Relaxed structures: YC2

Hydrostatic pressure was applied to YC2. The atoms and the lattice relaxed at each pressure.

YC2 (I4/mmm), at 3 GPa, relaxed in r2SCAN (our DFT code):
{"group": "I4/mmm", "cell": {"a": 3.639, "c": 6.154}, "sites": [["C", "4e", 0, 0, 0.3951], ["Y", "2a", 0, 0, 0]]}

YC2 (I4/mmm), at 3 GPa, relaxed in PBEsol (our DFT code):
{"group": "I4/mmm", "cell": {"a": 3.59, "c": 6.119}, "sites": [["C", "4e", 0, 0, 0.3939], ["Y", "2a", 0, 0, 0]]}

YC2 (I4/mmm), at 3 GPa, relaxed in PBE (VASP):
{"group": "I4/mmm", "cell": {"a": 3.637, "c": 6.157}, "sites": [["C", "4e", 0, 0, 0.3944], ["Y", "2a", 0, 0, 0]]}

YC2 (I4/mmm), at 3 GPa, relaxed in r2SCAN+SOC (our DFT code):
{"group": "I4/mmm", "cell": {"a": 3.639, "c": 6.154}, "sites": [["C", "4e", 0, 0, 0.3951], ["Y", "2a", 0, 0, 0]]}

YC2 (I4/mmm), at 6 GPa, relaxed in r2SCAN (our DFT code):
{"group": "I4/mmm", "cell": {"a": 3.607, "c": 6.125}, "sites": [["C", "4e", 0, 0, 0.3947], ["Y", "2a", 0, 0, 0]]}

YC2 (I4/mmm), at 6 GPa, relaxed in PBEsol (our DFT code):
{"group": "I4/mmm", "cell": {"a": 3.559, "c": 6.092}, "sites": [["C", "4e", 0, 0, 0.3935], ["Y", "2a", 0, 0, 0]]}

YC2 (I4/mmm), at 6 GPa, relaxed in PBE (VASP):
{"group": "I4/mmm", "cell": {"a": 3.603, "c": 6.128}, "sites": [["C", "4e", 0, 0, 0.394], ["Y", "2a", 0, 0, 0]]}

YC2 (I4/mmm), at 6 GPa, relaxed in r2SCAN+SOC (our DFT code):
{"group": "I4/mmm", "cell": {"a": 3.607, "c": 6.125}, "sites": [["C", "4e", 0, 0, 0.3947], ["Y", "2a", 0, 0, 0]]}

YC2 (I4/mmm), at 12 GPa, relaxed in r2SCAN (our DFT code):
{"group": "I4/mmm", "cell": {"a": 3.551, "c": 6.073}, "sites": [["C", "4e", 0, 0, 0.3939], ["Y", "2a", 0, 0, 0]]}

YC2 (I4/mmm), at 12 GPa, relaxed in PBEsol (our DFT code):
{"group": "I4/mmm", "cell": {"a": 3.506, "c": 6.041}, "sites": [["C", "4e", 0, 0, 0.3928], ["Y", "2a", 0, 0, 0]]}

YC2 (I4/mmm), at 12 GPa, relaxed in PBE (VASP):
{"group": "I4/mmm", "cell": {"a": 3.545, "c": 6.075}, "sites": [["C", "4e", 0, 0, 0.3932], ["Y", "2a", 0, 0, 0]]}

YC2 (I4/mmm), at 12 GPa, relaxed in r2SCAN+SOC (our DFT code):
{"group": "I4/mmm", "cell": {"a": 3.551, "c": 6.073}, "sites": [["C", "4e", 0, 0, 0.3939], ["Y", "2a", 0, 0, 0]]}
